Relaxed structures: CuGaAl

In CuGaAl, every Al atom was replaced by Zn, Ge or Sn. Each began in the structure of CuGaAl, and the atoms and the lattice relaxed within its symmetry.

CuGaAl (P4/nmm), relaxed in PBEsol (our DFT code):
{"group": "P4/nmm", "origin": 2, "cell": {"a": 4.087, "c": 5.619}, "sites": [["Al", "2b", 0.25, 0.75, 0.5], ["Cu", "2c", 0.25, 0.25, 0.7475], ["Ga", "2a", 0.25, 0.75, 0]]}

CuGaAl (P4/nmm), relaxed in optB86b-vdW (VASP):
{"group": "P4/nmm", "origin": 2, "cell": {"a": 4.121, "c": 5.665}, "sites": [["Al", "2b", 0.25, 0.75, 0.5], ["Cu", "2c", 0.25, 0.25, 0.7455], ["Ga", "2a", 0.25, 0.75, 0]]}

CuGaAl (P4/nmm), relaxed in r2SCAN+SOC (our DFT code):
{"group": "P4/nmm", "origin": 2, "cell": {"a": 4.094, "c": 5.625}, "sites": [["Al", "2b", 0.25, 0.75, 0.5], ["Cu", "2c", 0.25, 0.25, 0.7472], ["Ga", "2a", 0.25, 0.75, 0]]}

CuGaAl (P4/nmm), relaxed in LDA (CP2K):
{"group": "P4/nmm", "origin": 2, "cell": {"a": 4.054, "c": 5.573}, "sites": [["Al", "2b", 0.25, 0.75, 0.5], ["Cu", "2c", 0.25, 0.25, 0.7467], ["Ga", "2a", 0.25, 0.75, 0]]}

CuGaZn (P4/nmm), relaxed in PBEsol (our DFT code):
{"group": "P4/nmm", "origin": 2, "cell": {"a": 4.002, "c": 5.759}, "sites": [["Cu", "2c", 0.25, 0.25, 0.7525], ["Ga", "2a", 0.25, 0.75, 0], ["Zn", "2b", 0.25, 0.75, 0.5]]}

CuGaZn (P4/nmm), relaxed in optB86b-vdW (VASP):
{"group": "P4/nmm", "origin": 2, "cell": {"a": 4.042, "c": 5.828}, "sites": [["Cu", "2c", 0.25, 0.25, 0.7527], ["Ga", "2a", 0.25, 0.75, 0], ["Zn", "2b", 0.25, 0.75, 0.5]]}

CuGaZn (P4/nmm), relaxed in r2SCAN+SOC (our DFT code):
{"group": "P4/nmm", "origin": 2, "cell": {"a": 4.009, "c": 5.795}, "sites": [["Cu", "2c", 0.25, 0.25, 0.7529], ["Ga", "2a", 0.25, 0.75, 0], ["Zn", "2b", 0.25, 0.75, 0.5]]}

CuGaZn (P4/nmm), relaxed in LDA (CP2K):
{"group": "P4/nmm", "origin": 2, "cell": {"a": 3.971, "c": 5.702}, "sites": [["Cu", "2c", 0.25, 0.25, 0.7523], ["Ga", "2a", 0.25, 0.75, 0], ["Zn", "2b", 0.25, 0.75, 0.5]]}

CuGaGe (P4/nmm), relaxed in PBEsol (our DFT code):
{"group": "P4/nmm", "origin": 2, "cell": {"a": 4.083, "c": 5.843}, "sites": [["Cu", "2c", 0.25, 0.25, 0.7489], ["Ga", "2a", 0.25, 0.75, 0], ["Ge", "2b", 0.25, 0.75, 0.5]]}

CuGaGe (P4/nmm), relaxed in optB86b-vdW (VASP):
{"group": "P4/nmm", "origin": 2, "cell": {"a": 4.125, "c": 5.902}, "sites": [["Cu", "2c", 0.25, 0.25, 0.7499], ["Ga", "2a", 0.25, 0.75, 0], ["Ge", "2b", 0.25, 0.75, 0.5]]}

CuGaGe (P4/nmm), relaxed in r2SCAN+SOC (our DFT code):
{"group": "P4/nmm", "origin": 2, "cell": {"a": 4.092, "c": 5.86}, "sites": [["Cu", "2c", 0.25, 0.25, 0.7491], ["Ga", "2a", 0.25, 0.75, 0], ["Ge", "2b", 0.25, 0.75, 0.5]]}

CuGaGe (P4/nmm), relaxed in LDA (CP2K):
{"group": "P4/nmm", "origin": 2, "cell": {"a": 4.059, "c": 5.778}, "sites": [["Cu", "2c", 0.25, 0.25, 0.7496], ["Ga", "2a", 0.25, 0.75, 0], ["Ge", "2b", 0.25, 0.75, 0.5]]}

CuGaSn (P4/nmm), relaxed in PBEsol (our DFT code):
{"group": "P4/nmm", "origin": 2, "cell": {"a": 4.334, "c": 6.004}, "sites": [["Cu", "2c", 0.25, 0.25, 0.7797], ["Ga", "2a", 0.25, 0.75, 0], ["Sn", "2b", 0.25, 0.75, 0.5]]}

CuGaSn (P4/nmm), relaxed in optB86b-vdW (VASP):
{"group": "P4/nmm", "origin": 2, "cell": {"a": 4.376, "c": 6.076}, "sites": [["Cu", "2c", 0.25, 0.25, 0.7816], ["Ga", "2a", 0.25, 0.75, 0], ["Sn", "2b", 0.25, 0.75, 0.5]]}

CuGaSn (P4/nmm), relaxed in r2SCAN+SOC (our DFT code):
{"group": "P4/nmm", "origin": 2, "cell": {"a": 4.352, "c": 6.021}, "sites": [["Cu", "2c", 0.25, 0.25, 0.7802], ["Ga", "2a", 0.25, 0.75, 0], ["Sn", "2b", 0.25, 0.75, 0.5]]}

CuGaSn (P4/nmm), relaxed in LDA (CP2K):
{"group": "P4/nmm", "origin": 2, "cell": {"a": 4.296, "c": 5.946}, "sites": [["Cu", "2c", 0.25, 0.25, 0.7807], ["Ga", "2a", 0.25, 0.75, 0], ["Sn", "2b", 0.25, 0.75, 0.5]]}

CuGaZn (P4/nmm), held on the lattice of CuGaAl, relaxed in r2SCAN (our DFT code):
{"group": "P4/nmm", "origin": 2, "cell": {"a": 4.093, "c": 5.63}, "sites": [["Cu", "2c", 0.25, 0.25, 0.7536], ["Ga", "2a", 0.25, 0.75, 0], ["Zn", "2b", 0.25, 0.75, 0.5]]}

CuGaZn (P4/nmm), held on the lattice of CuGaAl, relaxed in PBEsol (our DFT code):
{"group": "P4/nmm", "origin": 2, "cell": {"a": 4.087, "c": 5.619}, "sites": [["Cu", "2c", 0.25, 0.25, 0.7529], ["Ga", "2a", 0.25, 0.75, 0], ["Zn", "2b", 0.25, 0.75, 0.5]]}

CuGaZn (P4/nmm), held on the lattice of CuGaAl, relaxed in optB86b-vdW (VASP):
{"group": "P4/nmm", "origin": 2, "cell": {"a": 4.121, "c": 5.665}, "sites": [["Cu", "2c", 0.25, 0.25, 0.753], ["Ga", "2a", 0.25, 0.75, 0], ["Zn", "2b", 0.25, 0.75, 0.5]]}

CuGaZn (P4/nmm), held on the lattice of CuGaAl, relaxed in r2SCAN+SOC (our DFT code):
{"group": "P4/nmm", "origin": 2, "cell": {"a": 4.094, "c": 5.625}, "sites": [["Cu", "2c", 0.25, 0.25, 0.7536], ["Ga", "2a", 0.25, 0.75, 0], ["Zn", "2b", 0.25, 0.75, 0.5]]}

CuGaZn (P4/nmm), held on the lattice of CuGaAl, relaxed in LDA (CP2K):
{"group": "P4/nmm", "origin": 2, "cell": {"a": 4.054, "c": 5.573}, "sites": [["Cu", "2c", 0.25, 0.25, 0.7525], ["Ga", "2a", 0.25, 0.75, 0], ["Zn", "2b", 0.25, 0.75, 0.5]]}
